Relaxed structures: Pd5ZnSe

In Pd5ZnSe, one Pd atom in 20 (12-fold site) was replaced by Co, Cu or Ag. All runs used one cell of 28 atoms, in which the atoms and the lattice relaxed.

Pd5ZnSe (P4/mmm), relaxed in PBEsol:
{"group": "P4/mmm", "cell": {"a": 3.929, "c": 6.91}, "sites": [["Pd", "1a", 0, 0, 0], ["Pd", "4i", 0, 0.5, 0.2738], ["Se", "1b", 0, 0, 0.5], ["Zn", "1c", 0.5, 0.5, 0]]}

Co substituting for Pd (12-fold site) in Pd5ZnSe (P4/mmm), 1 in 20, spin-polarized, relaxed in PBEsol:
{"group": "I4/mmm", "cell": {"a": 7.85, "c": 13.778}, "sites": [["Co", "2a", 0, 0, 0], ["Pd", "2b", 0, 0, 0.5], ["Pd", "4c", 0, 0.5, 0], ["Pd", "16n", 0, 0.2466, 0.1313], ["Pd", "16n", 0, 0.2508, 0.3623], ["Se", "4d", 0, 0.5, 0.25], ["Se", "4e", 0, 0, 0.2485], ["Zn", "8h", 0.2472, 0.2472, 0.5]]}

Co substituting for Pd (12-fold site) in Pd5ZnSe (P4/mmm), 1 in 20, spin-polarized, relaxed in r2SCAN (doubtful):
{"group": "I4/mmm", "cell": {"a": 7.947, "c": 13.848}, "sites": [["Co", "2a", 0, 0, 0], ["Pd", "2b", 0, 0, 0.5], ["Pd", "4c", 0, 0.5, 0], ["Pd", "16n", 0, 0.2464, 0.1291], ["Pd", "16n", 0, 0.2511, 0.363], ["Se", "4d", 0, 0.5, 0.25], ["Se", "4e", 0, 0, 0.2484], ["Zn", "8h", 0.2437, 0.2437, 0.5]]}

Cu substituting for Pd (12-fold site) in Pd5ZnSe (P4/mmm), 1 in 20, relaxed in PBEsol:
{"group": "I4/mmm", "cell": {"a": 7.87, "c": 13.715}, "sites": [["Cu", "2a", 0, 0, 0], ["Pd", "2b", 0, 0, 0.5], ["Pd", "4c", 0, 0.5, 0], ["Pd", "16n", 0, 0.2466, 0.1321], ["Pd", "16n", 0, 0.2511, 0.3622], ["Se", "4d", 0, 0.5, 0.25], ["Se", "4e", 0, 0, 0.249], ["Zn", "8h", 0.2466, 0.2466, 0.5]]}

Cu substituting for Pd (12-fold site) in Pd5ZnSe (P4/mmm), 1 in 20, relaxed in r2SCAN:
{"group": "I4/mmm", "cell": {"a": 7.934, "c": 13.851}, "sites": [["Cu", "2a", 0, 0, 0], ["Pd", "2b", 0, 0, 0.5], ["Pd", "4c", 0, 0.5, 0], ["Pd", "16n", 0, 0.2461, 0.1302], ["Pd", "16n", 0, 0.2513, 0.3633], ["Se", "4d", 0, 0.5, 0.25], ["Se", "4e", 0, 0, 0.2489], ["Zn", "8h", 0.2461, 0.2461, 0.5]]}

Ag substituting for Pd (12-fold site) in Pd5ZnSe (P4/mmm), 1 in 20, relaxed in PBEsol:
{"group": "I4/mmm", "cell": {"a": 7.887, "c": 13.803}, "sites": [["Ag", "2a", 0, 0, 0], ["Pd", "2b", 0, 0, 0.5], ["Pd", "4c", 0, 0.5, 0], ["Pd", "16n", 0, 0.2502, 0.1366], ["Pd", "16n", 0, 0.2503, 0.3626], ["Se", "4d", 0, 0.5, 0.25], ["Se", "4e", 0, 0, 0.2499], ["Zn", "8h", 0.2454, 0.2454, 0.5]]}

Ag substituting for Pd (12-fold site) in Pd5ZnSe (P4/mmm), 1 in 20, relaxed in r2SCAN:
{"group": "I4/mmm", "cell": {"a": 7.945, "c": 13.966}, "sites": [["Ag", "2a", 0, 0, 0], ["Pd", "2b", 0, 0, 0.5], ["Pd", "4c", 0, 0.5, 0], ["Pd", "16n", 0, 0.2502, 0.1351], ["Pd", "16n", 0, 0.2503, 0.364], ["Se", "4d", 0, 0.5, 0.25], ["Se", "4e", 0, 0, 0.2499], ["Zn", "8h", 0.2448, 0.2448, 0.5]]}
